Relaxed structures: Sc6Zr2Ag

Films of Sc6Zr2Ag with (10-10) faces were cut to different thicknesses. Each has the bulk's composition, and bare surfaces. Indices refer to the conventional cell of the ordered crystal (P-62m). The in-plane lattice was held at the bulk's, and all atoms relaxed.

Sc6Zr2Ag (P-62m), relaxed in PBEsol:
{"group": "P-62m", "cell": {"a": 8.408, "c": 3.267}, "sites": [["Ag", "1b", 0, 0, 0.5], ["Sc", "3f", 0, 0.2781, 0], ["Sc", "3g", 0, 0.6181, 0.5], ["Zr", "2c", "1/3", "2/3", 0]]}

The (10-10) surface of Sc6Zr2Ag (P-62m), 7.3 Å film, relaxed in r2SCAN:
9
Lattice="8.5154 0 0 0 3.3258 0 0 0 18.5612" pbc="T T F"
Sc 2.554 1.663 6.588
Zr 0.02 0 6.837
Sc 5.478 0 7.454
Sc 1.894 0 9.281
Ag 4.206 1.663 9.281
Sc 7.599 1.663 9.281
Sc 5.478 0 11.107
Zr 0.02 0 11.724
Sc 2.554 1.663 11.974

The (10-10) surface of Sc6Zr2Ag (P-62m), 7.3 Å film, relaxed in PBEsol:
9
Lattice="8.4084 0 0 0 3.2668 0 0 0 18.5612" pbc="T T F"
Sc 2.533 1.633 6.63
Zr 0.011 0 6.883
Sc 5.417 0 7.433
Sc 1.853 0 9.281
Ag 4.165 1.633 9.281
Sc 7.489 1.633 9.281
Sc 5.417 0 11.128
Zr 0.011 0 11.679
Sc 2.533 1.633 11.931

The (10-10) surface of Sc6Zr2Ag (P-62m), 14.6 Å film, relaxed in r2SCAN:
18
Lattice="8.5154 0 0 0 3.3258 0 0 0 25.8407" pbc="T T F"
Sc 2.521 1.663 6.463
Zr 8.483 0 6.727
Sc 5.345 0 7.497
Sc 1.874 0 9.154
Sc 7.565 1.663 9.211
Ag 4.206 1.663 9.359
Sc 5.554 0 11.316
Zr 0.067 0 11.68
Sc 2.703 1.663 12.027
Sc 6.961 1.663 13.814
Zr 4.325 0 14.16
Sc 1.297 0 14.525
Ag 8.463 1.663 16.482
Sc 3.308 1.663 16.63
Sc 6.132 0 16.687
Sc 1.087 0 18.343
Zr 4.225 0 19.113
Sc 6.779 1.663 19.378

The (10-10) surface of Sc6Zr2Ag (P-62m), 14.6 Å film, relaxed in PBEsol:
18
Lattice="8.4084 0 0 0 3.2668 0 0 0 25.8407" pbc="T T F"
Sc 2.5 1.633 6.548
Zr 8.369 0 6.823
Sc 5.284 0 7.514
Sc 1.833 0 9.202
Sc 7.463 1.633 9.255
Ag 4.159 1.633 9.392
Sc 5.49 0 11.349
Zr 0.066 0 11.705
Sc 2.673 1.633 12.031
Sc 6.877 1.633 13.809
Zr 4.271 0 14.136
Sc 1.286 0 14.492
Ag 8.363 1.633 16.449
Sc 6.038 0 16.639
Sc 3.259 1.633 16.586
Sc 1.08 0 18.326
Zr 4.165 0 19.018
Sc 6.704 1.633 19.292

The (10-10) surface of Sc6Zr2Ag (P-62m), 21.8 Å film, relaxed in r2SCAN:
27
Lattice="8.5154 0 0 0 3.3258 0 0 0 33.1202" pbc="T T F"
Sc 2.504 1.663 6.43
Zr 8.467 0 6.688
Sc 5.341 0 7.446
Sc 1.854 0 9.122
Sc 7.546 1.663 9.167
Ag 4.181 1.663 9.299
Sc 5.512 0 11.257
Zr 0.044 0 11.642
Sc 2.666 1.663 11.996
Sc 6.934 1.663 13.749
Zr 4.297 0 14.102
Sc 1.23 0 14.523
Sc 6.201 0 16.56
Ag 0.042 1.663 16.56
Sc 3.303 1.663 16.56
Sc 1.23 0 18.597
Zr 4.297 0 19.019
Sc 6.934 1.663 19.371
Sc 2.666 1.663 21.124
Zr 0.044 0 21.478
Sc 5.512 0 21.863
Ag 4.181 1.663 23.821
Sc 1.854 0 23.998
Sc 7.546 1.663 23.953
Sc 5.341 0 25.674
Zr 8.467 0 26.432
Sc 2.504 1.663 26.69

The (10-10) surface of Sc6Zr2Ag (P-62m), 21.8 Å film, relaxed in PBEsol:
27
Lattice="8.4084 0 0 0 3.2668 0 0 0 33.1202" pbc="T T F"
Sc 2.481 1.633 6.559
Zr 8.352 0 6.827
Sc 5.276 0 7.509
Sc 1.813 0 9.213
Sc 7.442 1.633 9.254
Ag 4.134 1.633 9.381
Sc 5.451 0 11.335
Zr 0.042 0 11.708
Sc 2.638 1.633 12.046
Sc 6.853 1.633 13.792
Zr 4.246 0 14.131
Sc 1.223 0 14.53
Sc 6.108 0 16.56
Ag 0.046 1.633 16.56
Sc 3.254 1.633 16.56
Sc 1.223 0 18.59
Zr 4.246 0 18.989
Sc 6.853 1.633 19.329
Sc 2.638 1.633 21.074
Zr 0.042 0 21.412
Sc 5.451 0 21.785
Ag 4.134 1.633 23.739
Sc 1.813 0 23.907
Sc 7.442 1.633 23.866
Sc 5.276 0 25.611
Zr 8.352 0 26.294
Sc 2.481 1.633 26.561
